Relaxed structures: In2Ga2AsSb3

In In2Ga2AsSb3, every As atom was replaced by N or P. Each began in the structure of In2Ga2AsSb3, and the atoms and the lattice relaxed within its symmetry.

In2Ga2AsSb3 (P3m1), relaxed in r2SCAN+SOC:
{"group": "P3m1", "cell": {"a": 4.397, "c": 14.561}, "sites": [["As", "1b", "1/3", "2/3", 0.1997], ["Ga", "1b", "1/3", "2/3", 0.4906], ["Ga", "1c", "2/3", "1/3", 0.2469], ["In", "1b", "1/3", "2/3", 0.0176], ["In", "1c", "2/3", "1/3", 0.7488], ["Sb", "1b", "1/3", "2/3", 0.6732], ["Sb", "1c", "2/3", "1/3", 0.4312], ["Sb", "1c", "2/3", "1/3", 0.9418]]}

In2Ga2PSb3 (P3m1), relaxed in r2SCAN+SOC:
{"group": "P3m1", "cell": {"a": 4.36, "c": 14.462}, "sites": [["Ga", "1b", "1/3", "2/3", 0.4888], ["Ga", "1c", "2/3", "1/3", 0.2428], ["In", "1b", "1/3", "2/3", 0.0228], ["In", "1c", "2/3", "1/3", 0.7505], ["P", "1b", "1/3", "2/3", 0.1999], ["Sb", "1b", "1/3", "2/3", 0.6725], ["Sb", "1c", "2/3", "1/3", 0.4283], ["Sb", "1c", "2/3", "1/3", 0.9443]]}
